Relaxed structures: InGaZnO4

In InGaZnO4, every Zn atom was replaced by Mg, Cu or Cd. Each began in the structure of InGaZnO4, and the atoms and the lattice relaxed within its symmetry.

InGaZnO4 (R3m), relaxed in r2SCAN:
{"group": "R3m", "cell": {"a": 3.311, "c": 25.763}, "sites": [["Ga", "3a", 0, 0, 0.5687], ["In", "3a", 0, 0, 0.7847], ["O", "3a", 0, 0, 0.0768], ["O", "3a", 0, 0, 0.493], ["O", "3a", 0, 0, 0.6451], ["O", "3a", 0, 0, 0.9027], ["Zn", "3a", 0, 0, 0.0004]]}

InGaZnO4 (R3m), relaxed in r2SCAN+D3(BJ):
{"group": "R3m", "cell": {"a": 3.302, "c": 25.69}, "sites": [["Ga", "3a", 0, 0, 0.5688], ["In", "3a", 0, 0, 0.7847], ["O", "3a", 0, 0, 0.0768], ["O", "3a", 0, 0, 0.493], ["O", "3a", 0, 0, 0.6452], ["O", "3a", 0, 0, 0.9027], ["Zn", "3a", 0, 0, 0.0004]]}

InGaMgO4 (R3m), relaxed in r2SCAN:
{"group": "R3m", "cell": {"a": 3.337, "c": 25.276}, "sites": [["Ga", "3a", 0, 0, 0.5693], ["In", "3a", 0, 0, 0.7836], ["Mg", "3a", 0, 0, 0.9972], ["O", "3a", 0, 0, 0.076], ["O", "3a", 0, 0, 0.4932], ["O", "3a", 0, 0, 0.6465], ["O", "3a", 0, 0, 0.9055]]}

InGaMgO4 (R3m), relaxed in r2SCAN+D3(BJ):
{"group": "R3m", "cell": {"a": 3.328, "c": 25.193}, "sites": [["Ga", "3a", 0, 0, 0.5693], ["In", "3a", 0, 0, 0.7835], ["Mg", "3a", 0, 0, 0.9972], ["O", "3a", 0, 0, 0.0759], ["O", "3a", 0, 0, 0.4932], ["O", "3a", 0, 0, 0.6467], ["O", "3a", 0, 0, 0.9056]]}

InGaCuO4 (R3m), spin-polarized, relaxed in r2SCAN:
{"group": "R3m", "cell": {"a": 3.395, "c": 24.277}, "sites": [["Cu", "3a", 0, 0, 0.9951], ["Ga", "3a", 0, 0, 0.5704], ["In", "3a", 0, 0, 0.7805], ["O", "3a", 0, 0, 0.0749], ["O", "3a", 0, 0, 0.4924], ["O", "3a", 0, 0, 0.6495], ["O", "3a", 0, 0, 0.9086]]}

InGaCuO4 (R3m), spin-polarized, relaxed in r2SCAN+D3(BJ):
{"group": "R3m", "cell": {"a": 3.385, "c": 24.205}, "sites": [["Cu", "3a", 0, 0, 0.9951], ["Ga", "3a", 0, 0, 0.5704], ["In", "3a", 0, 0, 0.7805], ["O", "3a", 0, 0, 0.0749], ["O", "3a", 0, 0, 0.4924], ["O", "3a", 0, 0, 0.6496], ["O", "3a", 0, 0, 0.9085]]}

InGaCdO4 (R3m), relaxed in r2SCAN:
{"group": "R3m", "cell": {"a": 3.375, "c": 27.093}, "sites": [["Cd", "3a", 0, 0, 0.0039], ["Ga", "3a", 0, 0, 0.5659], ["In", "3a", 0, 0, 0.7903], ["O", "3a", 0, 0, 0.0838], ["O", "3a", 0, 0, 0.4935], ["O", "3a", 0, 0, 0.6367], ["O", "3a", 0, 0, 0.8972]]}

InGaCdO4 (R3m), relaxed in r2SCAN+D3(BJ):
{"group": "R3m", "cell": {"a": 3.364, "c": 27.039}, "sites": [["Cd", "3a", 0, 0, 0.004], ["Ga", "3a", 0, 0, 0.5659], ["In", "3a", 0, 0, 0.7903], ["O", "3a", 0, 0, 0.0838], ["O", "3a", 0, 0, 0.4935], ["O", "3a", 0, 0, 0.6367], ["O", "3a", 0, 0, 0.8972]]}

InGaCdO4 (R3m), held on the lattice of InGaZnO4, relaxed in r2SCAN:
{"group": "R3m", "cell": {"a": 3.311, "c": 25.763}, "sites": [["Cd", "3a", 0, 0, 0.0039], ["Ga", "3a", 0, 0, 0.5658], ["In", "3a", 0, 0, 0.7901], ["O", "3a", 0, 0, 0.0842], ["O", "3a", 0, 0, 0.4928], ["O", "3a", 0, 0, 0.6376], ["O", "3a", 0, 0, 0.897]]}

InGaCdO4 (R3m), held on the lattice of InGaZnO4, relaxed in r2SCAN+D3(BJ):
{"group": "R3m", "cell": {"a": 3.302, "c": 25.69}, "sites": [["Cd", "3a", 0, 0, 0.9961], ["Ga", "3a", 0, 0, 0.4342], ["In", "3a", 0, 0, 0.2099], ["O", "3a", 0, 0, 0.103], ["O", "3a", 0, 0, 0.3624], ["O", "3a", 0, 0, 0.5072], ["O", "3a", 0, 0, 0.9158]]}
